Relaxed structures: ZrTa3WC5

Biaxial strain was applied to ZrTa3WC5 in the (010) plane. Positive strain is tensile. Indices refer to the conventional cell of the ordered crystal (Cm). The atoms and the rest of the lattice relaxed, so that the only stress is the imposed one.

ZrTa3WC5 (Cm), -0.75% biaxial strain in the (010) plane, relaxed in PBEsol (VASP):
{"group": "Cm", "cell": {"a": 10.389, "b": 3.167, "c": 7.679, "beta": 119.51}, "sites": [["C", "2a", 0.0034, 0, 0.5072], ["C", "2a", 0.0978, 0.5, 0.8933], ["C", "2a", 0.1933, 0, 0.3019], ["C", "2a", 0.3001, 0.5, 0.6983], ["C", "2a", 0.4054, 0, 0.0993], ["Ta", "2a", 0.0002, 0, 0.9981], ["Ta", "2a", 0.2007, 0, 0.7977], ["Ta", "2a", 0.3969, 0, 0.5981], ["W", "2a", 0.101, 0.5, 0.4034], ["Zr", "2a", 0.3014, 0.5, 0.2027]]}

ZrTa3WC5 (Cm), +0.75% biaxial strain in the (010) plane, relaxed in PBEsol (VASP):
{"group": "Cm", "cell": {"a": 10.546, "b": 3.136, "c": 7.795, "beta": 119.51}, "sites": [["C", "2a", 0.0942, 0.5, 0.901], ["C", "2a", 0.1997, 0, 0.301], ["C", "2a", 0.3069, 0.5, 0.6981], ["C", "2a", 0.4023, 0, 0.107], ["C", "2a", 0.4968, 0.5, 0.493], ["Ta", "2a", 0.0002, 0, 0.0018], ["Ta", "2a", 0.1038, 0.5, 0.4012], ["Ta", "2a", 0.3006, 0.5, 0.2049], ["W", "2a", 0.3974, 0, 0.595], ["Zr", "2a", 0.198, 0, 0.7971]]}

ZrTa3WC5 (Cm), +1.5% biaxial strain in the (010) plane, relaxed in PBEsol (VASP):
{"group": "Cm", "cell": {"a": 10.624, "b": 3.122, "c": 7.853, "beta": 119.51}, "sites": [["C", "2a", 0.0938, 0.5, 0.9009], ["C", "2a", 0.1996, 0, 0.3003], ["C", "2a", 0.3072, 0.5, 0.6984], ["C", "2a", 0.4023, 0, 0.1071], ["C", "2a", 0.4971, 0.5, 0.4933], ["Ta", "2a", 0.0008, 0, 0.0023], ["Ta", "2a", 0.1043, 0.5, 0.4008], ["Ta", "2a", 0.3016, 0.5, 0.2067], ["W", "2a", 0.3957, 0, 0.5933], ["Zr", "2a", 0.1977, 0, 0.797]]}

ZrTa3WC5 (Cm), +1.5% biaxial strain in the (010) plane, other dimensions held, relaxed in PBEsol (VASP):
{"group": "Cm", "cell": {"a": 10.624, "b": 3.151, "c": 7.853, "beta": 119.51}, "sites": [["C", "2a", 0.0029, 0, 0.5069], ["C", "2a", 0.0978, 0.5, 0.8928], ["C", "2a", 0.1927, 0, 0.3015], ["C", "2a", 0.3005, 0.5, 0.6997], ["C", "2a", 0.4063, 0, 0.0992], ["Ta", "2a", 0.1984, 0, 0.7932], ["Ta", "2a", 0.3955, 0, 0.5992], ["Ta", "2a", 0.4988, 0.5, 0.9969], ["W", "2a", 0.1049, 0.5, 0.4074], ["Zr", "2a", 0.3024, 0.5, 0.2031]]}
